VNb3CN3 (P3m1)

VNb3CN3 was derived from VW3CN3 (P3m1; itself made from WN by substitution) by replacing W by Nb.

Method
Structure relaxed by PBEsol in a DFT program. Relaxed separately: the hybrid HSE06 and the machine-learned potential SevenNet-l3i5.

Computing times, on virtual CPUs of a shared AMD EPYC server
Method | k-points | One run
PBEsol | 16×16×4 | 58 s on 1 CPU
r2SCAN | 16×16×4 | 81 s on 1 CPU
HSE06 | 13×13×3 | 82 s on 4 CPUs
SevenNet-l3i5 | n/a | under 1 s on 1 CPU
PBEsol+DMFT (w2dynamics) | 20×20×4 | not given
One run is the wall time to compute the 8-atom cell from scratch, at fixed geometry with those k-points, plus any analysis of its bands, orbitals and charges, which differs between methods. DMFT's k-points and times are for primitive cells, which can have fewer atoms, and one run covers its bands and all the iterations of its loop.

The formation energy's elemental references include diamond-cubic C. The resistivity is only the part that phonons cause in a perfect, ordered crystal, by the Boltzmann equation with harmonic phonons and no thermal expansion. In tests, half of 74 compounds measured 1.1 to 2 times r2SCAN's value, or 1.2 to 2.1 times PBEsol's, in part from their defects. A quarter measured more, carbides often several times as much, and a few about a third less than was computed. The mean over directions is the inverse of the mean conductivity, and is near a polycrystal's value. HSE06 tends to make a metal's bands too wide and its moments too large, so a GGA is often nearer to measurement.

Properties
Method | Formation energy (eV/atom) | Volume per atom (Å³) | Resistivity from phonons at 300 K (mean over directions), in μΩ cm | Bulk modulus (GPa)
PBEsol | −1.040 | 10.26 | 25.2 | 323
HSE06 | −1.000 | 10.26 | n/a | n/a
SevenNet-l3i5 | −0.789 | 10.69 | n/a | 327

It has no band gap in PBEsol, and the states at the Fermi level are mainly Nb d and V d. It has none in HSE06 either. r2SCAN in a DFT program disagrees on the resistivity from phonons at 300 K (mean over directions), giving 31.8 μΩ cm. Dynamical mean-field theory (PBEsol+DMFT in w2dynamics; U = 3.1 eV and J = 0.48 eV on Nb d; U = 5.8 eV and J = 0.64 eV on V d; a static U of 6 eV on N p) describes the paramagnet at 600 K. Such results depend on U and J, and some true Mott insulators stay metals. The paramagnet is a Fermi liquid. It has a mass enhancement of 1.2 and no large unscreened d moment.

Stability
At 0 K, PBEsol finds no imaginary vibration in a supercell of 400 atoms.

Structure
Trigonal, P3m1 (No. 156), with a = 2.913 Å, c = 11.174 Å
C 1a (0, 0, 0.2389)
N 1a (0, 0, 0.0067), 1a (0, 0, 0.4999), 1a (0, 0, 0.7532)
V 1b (1/3, 2/3, 0.1259)
Nb 1b (1/3, 2/3, 0.3682), 1b (1/3, 2/3, 0.6254), 1b (1/3, 2/3, 0.8819)